Relaxed structures: Mg6SeTe5

Biaxial strain was applied to Mg6SeTe5 in the (001) plane. Positive strain is tensile. The atoms and the rest of the lattice relaxed, so that the only stress is the imposed one.

Mg6SeTe5 (Cmmm), relaxed in PBEsol+D3(BJ) (GPAW):
{"group": "Cmmm", "cell": {"a": 5.748, "b": 17.24, "c": 5.75}, "sites": [["Mg", "2a", 0, 0, 0], ["Mg", "2c", 0, 0.5, 0.5], ["Mg", "4i", 0, 0.3453, 0], ["Mg", "4j", 0, 0.1679, 0.5], ["Se", "2b", 0, 0.5, 0], ["Te", "2d", 0, 0, 0.5], ["Te", "4i", 0, 0.1689, 0], ["Te", "4j", 0, 0.335, 0.5]]}

Mg6SeTe5 (Cmmm), relaxed in LDA (CP2K):
{"group": "Cmmm", "cell": {"a": 5.843, "b": 17.544, "c": 5.846}, "sites": [["Mg", "2a", 0, 0, 0], ["Mg", "2c", 0, 0.5, 0.5], ["Mg", "4i", 0, 0.346, 0], ["Mg", "4j", 0, 0.1688, 0.5], ["Se", "2b", 0, 0.5, 0], ["Te", "2d", 0, 0, 0.5], ["Te", "4i", 0, 0.168, 0], ["Te", "4j", 0, 0.3354, 0.5]]}

Mg6SeTe5 (Cmmm), +0.8% biaxial strain in the (001) plane, relaxed in r2SCAN (VASP):
{"group": "Cmmm", "cell": {"a": 5.919, "b": 17.79, "c": 5.845}, "sites": [["Mg", "2a", 0, 0, 0], ["Mg", "2c", 0, 0.5, 0.5], ["Mg", "4i", 0, 0.348, 0], ["Mg", "4j", 0, 0.168, 0.5], ["Se", "2b", 0, 0.5, 0], ["Te", "2d", 0, 0, 0.5], ["Te", "4i", 0, 0.1667, 0], ["Te", "4j", 0, 0.3353, 0.5]]}

Mg6SeTe5 (Cmmm), +0.8% biaxial strain in the (001) plane, relaxed in PBEsol (VASP):
{"group": "Cmmm", "cell": {"a": 5.884, "b": 17.661, "c": 5.816}, "sites": [["Mg", "2a", 0, 0, 0], ["Mg", "2c", 0, 0.5, 0.5], ["Mg", "4i", 0, 0.3468, 0], ["Mg", "4j", 0, 0.168, 0.5], ["Se", "2b", 0, 0.5, 0], ["Te", "2d", 0, 0, 0.5], ["Te", "4i", 0, 0.168, 0], ["Te", "4j", 0, 0.3352, 0.5]]}

Mg6SeTe5 (Cmmm), +0.8% biaxial strain in the (001) plane, relaxed in LDA (CP2K):
{"group": "Cmmm", "cell": {"a": 5.889, "b": 17.684, "c": 5.824}, "sites": [["Mg", "2a", 0, 0, 0], ["Mg", "2c", 0, 0.5, 0.5], ["Mg", "4i", 0, 0.3474, 0], ["Mg", "4j", 0, 0.1686, 0.5], ["Se", "2b", 0, 0.5, 0], ["Te", "2d", 0, 0, 0.5], ["Te", "4i", 0, 0.1678, 0], ["Te", "4j", 0, 0.3354, 0.5]]}

Mg6SeTe5 (Cmmm), +1.6% biaxial strain in the (001) plane, relaxed in r2SCAN (VASP):
{"group": "Cmmm", "cell": {"a": 5.966, "b": 17.931, "c": 5.819}, "sites": [["Mg", "2a", 0, 0, 0], ["Mg", "2c", 0, 0.5, 0.5], ["Mg", "4i", 0, 0.349, 0], ["Mg", "4j", 0, 0.168, 0.5], ["Se", "2b", 0, 0.5, 0], ["Te", "2d", 0, 0, 0.5], ["Te", "4i", 0, 0.1661, 0], ["Te", "4j", 0, 0.3353, 0.5]]}

Mg6SeTe5 (Cmmm), +1.6% biaxial strain in the (001) plane, relaxed in PBEsol (VASP):
{"group": "Cmmm", "cell": {"a": 5.931, "b": 17.801, "c": 5.792}, "sites": [["Mg", "2a", 0, 0, 0], ["Mg", "2c", 0, 0.5, 0.5], ["Mg", "4i", 0, 0.3475, 0], ["Mg", "4j", 0, 0.168, 0.5], ["Se", "2b", 0, 0.5, 0], ["Te", "2d", 0, 0, 0.5], ["Te", "4i", 0, 0.1675, 0], ["Te", "4j", 0, 0.3352, 0.5]]}

Mg6SeTe5 (Cmmm), +1.6% biaxial strain in the (001) plane, relaxed in LDA (CP2K):
{"group": "Cmmm", "cell": {"a": 5.936, "b": 17.825, "c": 5.803}, "sites": [["Mg", "2a", 0, 0, 0], ["Mg", "2c", 0, 0.5, 0.5], ["Mg", "4i", 0, 0.3477, 0], ["Mg", "4j", 0, 0.1687, 0.5], ["Se", "2b", 0, 0.5, 0], ["Te", "2d", 0, 0, 0.5], ["Te", "4i", 0, 0.1673, 0], ["Te", "4j", 0, 0.3354, 0.5]]}

Mg6SeTe5 (Cmmm), +2.4% biaxial strain in the (001) plane, relaxed in r2SCAN (VASP):
{"group": "Cmmm", "cell": {"a": 6.013, "b": 18.072, "c": 5.792}, "sites": [["Mg", "2a", 0, 0, 0], ["Mg", "2c", 0, 0.5, 0.5], ["Mg", "4i", 0, 0.3503, 0], ["Mg", "4j", 0, 0.168, 0.5], ["Se", "2b", 0, 0.5, 0], ["Te", "2d", 0, 0, 0.5], ["Te", "4i", 0, 0.1653, 0], ["Te", "4j", 0, 0.3353, 0.5]]}

Mg6SeTe5 (Cmmm), +2.4% biaxial strain in the (001) plane, relaxed in PBEsol (VASP):
{"group": "Cmmm", "cell": {"a": 5.977, "b": 17.941, "c": 5.769}, "sites": [["Mg", "2a", 0, 0, 0], ["Mg", "2c", 0, 0.5, 0.5], ["Mg", "4i", 0, 0.3484, 0], ["Mg", "4j", 0, 0.168, 0.5], ["Se", "2b", 0, 0.5, 0], ["Te", "2d", 0, 0, 0.5], ["Te", "4i", 0, 0.167, 0], ["Te", "4j", 0, 0.3352, 0.5]]}

Mg6SeTe5 (Cmmm), +2.4% biaxial strain in the (001) plane, relaxed in PBEsol+D3(BJ) (GPAW):
{"group": "Cmmm", "cell": {"a": 5.886, "b": 17.654, "c": 5.693}, "sites": [["Mg", "2a", 0, 0, 0], ["Mg", "2c", 0, 0.5, 0.5], ["Mg", "4i", 0, 0.3468, 0], ["Mg", "4j", 0, 0.168, 0.5], ["Se", "2b", 0, 0.5, 0], ["Te", "2d", 0, 0, 0.5], ["Te", "4i", 0, 0.168, 0], ["Te", "4j", 0, 0.335, 0.5]]}

Mg6SeTe5 (Cmmm), +2.4% biaxial strain in the (001) plane, relaxed in LDA (CP2K):
{"group": "Cmmm", "cell": {"a": 5.983, "b": 17.965, "c": 5.782}, "sites": [["Mg", "2a", 0, 0, 0], ["Mg", "2c", 0, 0.5, 0.5], ["Mg", "4i", 0, 0.3485, 0], ["Mg", "4j", 0, 0.1681, 0.5], ["Se", "2b", 0, 0.5, 0], ["Te", "2d", 0, 0, 0.5], ["Te", "4i", 0, 0.1667, 0], ["Te", "4j", 0, 0.3353, 0.5]]}

Mg6SeTe5 (Cmmm), +2.4% biaxial strain in the (001) plane, other dimensions held, relaxed in r2SCAN (VASP):
{"group": "Cmmm", "cell": {"a": 6.013, "b": 18.072, "c": 5.873}, "sites": [["Mg", "2a", 0, 0, 0], ["Mg", "2c", 0, 0.5, 0.5], ["Mg", "4i", 0, 0.3502, 0], ["Mg", "4j", 0, 0.1679, 0.5], ["Se", "2b", 0, 0.5, 0], ["Te", "2d", 0, 0, 0.5], ["Te", "4i", 0, 0.1653, 0], ["Te", "4j", 0, 0.3355, 0.5]]}

Mg6SeTe5 (Cmmm), +2.4% biaxial strain in the (001) plane, other dimensions held, relaxed in PBEsol (VASP):
{"group": "Cmmm", "cell": {"a": 5.977, "b": 17.941, "c": 5.84}, "sites": [["Mg", "2a", 0, 0, 0], ["Mg", "2c", 0, 0.5, 0.5], ["Mg", "4i", 0, 0.3482, 0], ["Mg", "4j", 0, 0.1679, 0.5], ["Se", "2b", 0, 0.5, 0], ["Te", "2d", 0, 0, 0.5], ["Te", "4i", 0, 0.1669, 0], ["Te", "4j", 0, 0.3353, 0.5]]}

Mg6SeTe5 (Cmmm), +2.4% biaxial strain in the (001) plane, other dimensions held, relaxed in LDA (CP2K):
{"group": "Cmmm", "cell": {"a": 5.983, "b": 17.965, "c": 5.845}, "sites": [["Mg", "2a", 0, 0, 0], ["Mg", "2c", 0, 0.5, 0.5], ["Mg", "4i", 0, 0.3479, 0], ["Mg", "4j", 0, 0.168, 0.5], ["Se", "2b", 0, 0.5, 0], ["Te", "2d", 0, 0, 0.5], ["Te", "4i", 0, 0.1668, 0], ["Te", "4j", 0, 0.3353, 0.5]]}
